Relaxed structures: Ga2Al3

In Ga2Al3, every Ga atom was replaced by Si or Zn. Each began in the structure of Ga2Al3, and the atoms and the lattice relaxed within its symmetry.

Ga2Al3 (R-3m), relaxed in LDA (VASP):
{"group": "R-3m", "cell": {"a": 2.89, "c": 33.628}, "sites": [["Al", "3a", 0, 0, 0], ["Al", "6c", 0, 0, 0.1999], ["Ga", "6c", 0, 0, 0.3998]]}

Ga2Al3 (R-3m), relaxed in r2SCAN+SOC (our DFT code):
{"group": "R-3m", "cell": {"a": 2.902, "c": 33.732}, "sites": [["Al", "3a", 0, 0, 0], ["Al", "6c", 0, 0, 0.1997], ["Ga", "6c", 0, 0, 0.3998]]}

Ga2Al3 (R-3m), relaxed in BLYP (SIESTA):
{"group": "R-3m", "cell": {"a": 3.065, "c": 35.857}, "sites": [["Al", "3a", 0, 0, 0], ["Al", "6c", 0, 0, 0.1983], ["Ga", "6c", 0, 0, 0.402]]}

Si2Al3 (R-3m), unstable to distortion according to a learned potential, relaxed in r2SCAN (our DFT code):
{"group": "R-3m", "cell": {"a": 2.777, "c": 33.662}, "sites": [["Al", "3a", 0, 0, 0], ["Al", "6c", 0, 0, 0.2009], ["Si", "6c", 0, 0, 0.399]]}

Si2Al3 (R-3m), unstable to distortion according to a learned potential, relaxed in PBEsol (our DFT code):
{"group": "R-3m", "cell": {"a": 2.789, "c": 33.902}, "sites": [["Al", "3a", 0, 0, 0], ["Al", "6c", 0, 0, 0.201], ["Si", "6c", 0, 0, 0.3991]]}

Si2Al3 (R-3m), unstable to distortion according to a learned potential, relaxed in LDA (VASP):
{"group": "R-3m", "cell": {"a": 2.778, "c": 33.768}, "sites": [["Al", "3a", 0, 0, 0], ["Al", "6c", 0, 0, 0.201], ["Si", "6c", 0, 0, 0.3991]]}

Zn2Al3 (R-3m), relaxed in PBEsol (our DFT code) (doubtful: two programs disagree under PBEsol):
{"group": "R-3m", "cell": {"a": 2.806, "c": 33.997}, "sites": [["Al", "3a", 0, 0, 0], ["Al", "6c", 0, 0, 0.2014], ["Zn", "6c", 0, 0, 0.3988]]}

Zn2Al3 (R-3m), relaxed in LDA (VASP):
{"group": "R-3m", "cell": {"a": 2.788, "c": 33.569}, "sites": [["Al", "3a", 0, 0, 0], ["Al", "6c", 0, 0, 0.2017], ["Zn", "6c", 0, 0, 0.3986]]}

Zn2Al3 (R-3m), relaxed in r2SCAN+SOC (our DFT code):
{"group": "R-3m", "cell": {"a": 2.801, "c": 34.039}, "sites": [["Al", "3a", 0, 0, 0], ["Al", "6c", 0, 0, 0.2012], ["Zn", "6c", 0, 0, 0.399]]}

Zn2Al3 (R-3m), relaxed in BLYP (SIESTA):
{"group": "R-3m", "cell": {"a": 2.896, "c": 34.676}, "sites": [["Al", "3a", 0, 0, 0], ["Al", "6c", 0, 0, 0.2018], ["Zn", "6c", 0, 0, 0.3985]]}

Si2Al3 (R-3m), held on the lattice of Ga2Al3, relaxed in r2SCAN (our DFT code):
{"group": "R-3m", "cell": {"a": 2.902, "c": 33.751}, "sites": [["Al", "3a", 0, 0, 0], ["Al", "6c", 0, 0, 0.2013], ["Si", "6c", 0, 0, 0.3986]]}

Si2Al3 (R-3m), held on the lattice of Ga2Al3, relaxed in PBEsol (our DFT code):
{"group": "R-3m", "cell": {"a": 2.903, "c": 34.133}, "sites": [["Al", "3a", 0, 0, 0], ["Al", "6c", 0, 0, 0.2013], ["Si", "6c", 0, 0, 0.399]]}

Si2Al3 (R-3m), held on the lattice of Ga2Al3, relaxed in LDA (VASP):
{"group": "R-3m", "cell": {"a": 2.89, "c": 33.631}, "sites": [["Al", "3a", 0, 0, 0], ["Al", "6c", 0, 0, 0.2013], ["Si", "6c", 0, 0, 0.3988]]}
